Ge4Sn4S2Te5Se (P2/m)

This crystal was built from Pb2Sn2SSe3 (R-3m; itself made from PbSe by substitution) by replacing 83.3% of the Se by Te in an ordered pattern, then replacing Pb by Ge.

VASP relaxed the cell in r2SCAN, with PBE PAW potentials (S, Ge_d, Se, Sn_d, Te), a 500 eV cutoff, Gaussian smearing of 0.1 eV. A copy was also relaxed with PBEsol (VASP) and the machine-learned potential PET-OMat-S.

Computing times, on virtual CPUs of a shared Intel Xeon server
Method | k-points | One run
r2SCAN (VASP) | 8×5×3 | 3.9 min on 16 CPUs
PBEsol (VASP) | 8×5×3 | 4.6 min on 8 CPUs
LAK (VASP) | 8×5×3 | 20 min on 2 CPUs
v2-sregTM (VASP) | 8×5×3 | 6.5 min on 8 CPUs
HSE06 (VASP) | 4×3×1 | 13 min on 16 CPUs
PET-OMat-S | n/a | under 1 s on 1 CPU
One run is the wall time to compute the 16-atom cell from scratch, at fixed geometry with those k-points, plus any analysis of its bands, orbitals and charges, which differs between methods.

A machine-learned potential finds that this structure, once disturbed, distorts and gains at least 18 meV per atom. The formation energy's elemental references include the S8 molecule.

The crystal is monoclinic (P2/m). Its primitive cell in POSCAR format:
Ge4Sn4S2Te5Se
1.0
2.1136 3.6609 0
6.3275 -3.6532 0.0055
2.1001 -1.2125 -13.8685
S Te Se Sn Ge
2 5 1 4 4
Direct
0 0 0
0.5 0.5 0
0.5 0.2416 0.7731
0 0.7398 0.7809
0 0.5 0.5
0.5 0.7584 0.2269
0 0.2602 0.2191
0.5 0 0.5
0.5 0.6291 0.6373
0 0.1126 0.6309
0.5 0.3709 0.3627
0 0.8874 0.3691
0 0.6348 0.1011
0.5 0.1344 0.0977
0 0.3652 0.8989
0.5 0.8656 0.9023

Ge has 3 S at 2.79 to 2.82 and 3 Te at 2.95 to 3.02 Å.

At 0 K, PET-OMat-S finds it unstable, with imaginary vibration at the zone centre (down to 105i cm⁻¹).

Method | Formation energy (eV/atom) | Volume per atom (Å³) | Bulk modulus (GPa)
r2SCAN | −0.138 | 26.77 | n/a
PBEsol | −0.214 | 25.80 | n/a
PET-OMat-S | −0.195 | 27.27 | 46

It has no band gap in r2SCAN.